Relaxed structures: Ag2CO3

Shear strain was applied to Ag2CO3 between [100] and [010]. The strain is the decrease of the right angle between them, in hundredths of a radian. Only the atoms relaxed in the strained cells.

Ag2CO3 (P21/m), relaxed in PBE+D3 (CP2K):
{"group": "P2_1/m", "cell": {"a": 3.247, "b": 9.73, "c": 4.94, "beta": 94.35}, "sites": [["Ag", "4f", 0.2397, 0.5708, 0.1973], ["C", "2e", 0.2116, 0.25, 0.2829], ["O", "2e", 0.0321, 0.25, 0.0348], ["O", "4f", 0.3008, 0.1343, 0.4049]]}

Ag2CO3 (P21/m), +1.2% shear strain between [100] and [010], relaxed in PBE (VASP):
{"group": "P-1", "cell": {"a": 3.351, "b": 5.061, "c": 9.747, "alpha": 89.9, "beta": 89.31, "gamma": 82.0}, "sites": [["Ag", "2i", 0.2397, 0.7986, 0.5684], ["Ag", "2i", 0.2414, 0.7989, 0.9303], ["C", "2i", 0.1854, 0.7196, 0.2498], ["O", "2i", 0.0157, 0.0385, 0.7499], ["O", "2i", 0.2833, 0.5996, 0.3645], ["O", "2i", 0.2837, 0.5993, 0.1346]]}

Ag2CO3 (P21/m), +1.2% shear strain between [100] and [010], relaxed in PBE+D3 (CP2K):
{"group": "P-1", "cell": {"a": 3.248, "b": 4.939, "c": 9.726, "alpha": 89.93, "beta": 89.31, "gamma": 85.68}, "sites": [["Ag", "2i", 0.2387, 0.8026, 0.5704], ["Ag", "2i", 0.2411, 0.8031, 0.9287], ["C", "2i", 0.2117, 0.717, 0.2498], ["O", "2i", 0.0325, 0.9651, 0.2499], ["O", "2i", 0.3008, 0.5945, 0.1339], ["O", "2i", 0.3009, 0.5953, 0.3654]]}

Ag2CO3 (P21/m), +2.4% shear strain between [100] and [010], relaxed in PBE (VASP):
{"group": "P-1", "cell": {"a": 3.351, "b": 5.061, "c": 9.748, "alpha": 89.81, "beta": 88.62, "gamma": 82.0}, "sites": [["Ag", "2i", 0.2387, 0.7983, 0.5678], ["Ag", "2i", 0.2422, 0.799, 0.9298], ["C", "2i", 0.1851, 0.7196, 0.2496], ["O", "2i", 0.0159, 0.0385, 0.7498], ["O", "2i", 0.2827, 0.5997, 0.3641], ["O", "2i", 0.2836, 0.5992, 0.1342]]}

Ag2CO3 (P21/m), +2.4% shear strain between [100] and [010], relaxed in PBE+D3 (CP2K):
{"group": "P-1", "cell": {"a": 3.249, "b": 4.939, "c": 9.726, "alpha": 89.85, "beta": 88.62, "gamma": 85.68}, "sites": [["Ag", "2i", 0.2379, 0.8026, 0.5699], ["Ag", "2i", 0.2414, 0.803, 0.9282], ["C", "2i", 0.2121, 0.717, 0.2496], ["O", "2i", 0.0336, 0.9653, 0.2498], ["O", "2i", 0.3002, 0.5938, 0.1335], ["O", "2i", 0.3015, 0.5958, 0.365]]}

Ag2CO3 (P21/m), +3.6% shear strain between [100] and [010], relaxed in PBE (VASP):
{"group": "P-1", "cell": {"a": 3.352, "b": 5.061, "c": 9.749, "alpha": 89.71, "beta": 87.94, "gamma": 82.0}, "sites": [["Ag", "2i", 0.2376, 0.798, 0.5672], ["Ag", "2i", 0.2432, 0.7992, 0.9292], ["C", "2i", 0.1841, 0.7195, 0.2494], ["O", "2i", 0.0168, 0.0385, 0.7496], ["O", "2i", 0.2813, 0.5997, 0.3636], ["O", "2i", 0.2828, 0.599, 0.1337]]}

Ag2CO3 (P21/m), +3.6% shear strain between [100] and [010], relaxed in PBE+D3 (CP2K):
{"group": "P-1", "cell": {"a": 3.249, "b": 4.939, "c": 9.727, "alpha": 89.78, "beta": 87.94, "gamma": 85.68}, "sites": [["Ag", "2i", 0.2365, 0.8022, 0.5694], ["Ag", "2i", 0.2426, 0.8032, 0.9277], ["C", "2i", 0.2108, 0.7168, 0.2493], ["O", "2i", 0.0317, 0.9649, 0.2497], ["O", "2i", 0.2994, 0.5934, 0.1331], ["O", "2i", 0.3004, 0.5958, 0.3646]]}
